Relaxed structures: PdSe2

In PdSe2, every Se atom was replaced by S or Te. Each began in the structure of PdSe2, and the atoms and the lattice relaxed within its symmetry.

PdSe2 (P-3m1), relaxed in BEEF-vdW (VASP):
{"group": "P-3m1", "cell": {"a": 3.825, "c": 5.037}, "sites": [["Pd", "1b", 0, 0, 0.5], ["Se", "2d", "1/3", "2/3", 0.76]]}

PdSe2 (P-3m1), relaxed in sX-LDA (VASP):
{"group": "P-3m1", "cell": {"a": 3.709, "c": 4.65}, "sites": [["Pd", "1b", 0, 0, 0.5], ["Se", "2d", "1/3", "2/3", 0.7707]]}

PdTe2 (P-3m1), relaxed in sX-LDA (VASP):
{"group": "P-3m1", "cell": {"a": 3.997, "c": 5.002}, "sites": [["Pd", "1b", 0, 0, 0.5], ["Te", "2d", "1/3", "2/3", 0.7699]]}

PdS2 (P-3m1), held on the lattice of PdSe2, relaxed in r2SCAN+D3(BJ) (our DFT code):
{"group": "P-3m1", "cell": {"a": 3.747, "c": 4.869}, "sites": [["Pd", "1b", 0, 0, 0.5], ["S", "2d", "1/3", "2/3", 0.7343]]}

PdS2 (P-3m1), held on the lattice of PdSe2, relaxed in rVV10 (our DFT code):
{"group": "P-3m1", "cell": {"a": 3.834, "c": 4.957}, "sites": [["Pd", "1b", 0, 0, 0.5], ["S", "2d", "1/3", "2/3", 0.7348]]}

PdS2 (P-3m1), held on the lattice of PdSe2, relaxed in BEEF-vdW (VASP):
{"group": "P-3m1", "cell": {"a": 3.825, "c": 5.039}, "sites": [["Pd", "1b", 0, 0, 0.5], ["S", "2d", "1/3", "2/3", 0.7252]]}

PdS2 (P-3m1), held on the lattice of PdSe2, relaxed in r2SCAN+rVV10 (VASP):
{"group": "P-3m1", "cell": {"a": 3.753, "c": 4.9}, "sites": [["Pd", "1b", 0, 0, 0.5], ["S", "2d", "1/3", "2/3", 0.7327]]}

PdS2 (P-3m1), held on the lattice of PdSe2, relaxed in HSE06+D3(BJ) (our DFT code):
{"group": "P-3m1", "cell": {"a": 3.715, "c": 4.656}, "sites": [["Pd", "1b", 0, 0, 0.5], ["S", "2d", "1/3", "2/3", 0.7416]]}

PdS2 (P-3m1), held on the lattice of PdSe2, relaxed in LDA (SIESTA):
{"group": "P-3m1", "cell": {"a": 3.745, "c": 4.78}, "sites": [["Pd", "1b", 0, 0, 0.5], ["S", "2d", "1/3", "2/3", 0.7375]]}
